Computed properties of CdSnSeTe (P4/mmm)

This crystal was built from PbSnSeTe (P4/mmm; itself made from PbSnTe2 by substitution) by replacing Pb by Cd.

How was it computed?
We optimised the atoms and lattice with plane-wave PBE in GPAW, keeping the symmetry. We then ran r2SCAN (VASP) on the result. For comparison we relaxed it with the machine-learned potential PET-MAD-S 1.6.

Computing times, on virtual CPUs of a shared server
Method | k-points | One run
PBE (GPAW) | 8×8×6 | 99 s on 2 CPUs
r2SCAN (VASP) | 8×8×6 | not given
PET-MAD-S 1.6 | n/a | under 1 s on 1 CPU
One run is the wall time to compute the 4-atom cell from scratch, at fixed geometry with those k-points, plus any analysis of its bands, orbitals and charges, which differs between methods.

A machine-learned potential finds that this structure, once disturbed, distorts and gains at least 20 meV per atom. The density of states is a broadened average over interpolated bands, and can be 20% or more from the value at the Fermi level itself. The Fermi velocity is from interpolated bands, which at times puts it 10 to 20% too low.

Where are the atoms?
The crystal is tetragonal (P4/mmm). Its primitive cell in JSON:
{"lattice_angstrom": [[4.2583, 0.0, 0.0], [0.0, 0.0, -4.2583], [0.0, 6.1797, 0.0]], "species": ["Se", "Sn", "Te", "Cd"], "fractional": [[0.0, 0.0, 0.5], [0.5, 0.5, 0.5], [0.5, 0.5, 0.0], [0.0, 0.0, 0.0]]}

What is known of its stability?
At 0 K, PET-MAD-S 1.6 finds it unstable, with imaginary vibration at the zone centre (down to 67i cm⁻¹).

What does the calculation predict?
Property | Method and value
Formation energy (eV/atom) | PBE gives −0.351, PET-MAD-S 1.6 gives −0.416
Volume per atom (Å³) | PBE gives 28.01, PET-MAD-S 1.6 gives 27.68
Bulk modulus (GPa) | PET-MAD-S 1.6 gives 50
Density of states at E_F (states/eV per atom) | PBE gives 0.23, r2SCAN gives 0.18
Mean Fermi velocity (10⁵ m/s) | PBE gives 6.5, r2SCAN gives 7.1

It has no band gap in PBE, and the states at the Fermi level are mainly Te p, Sn s and Se p.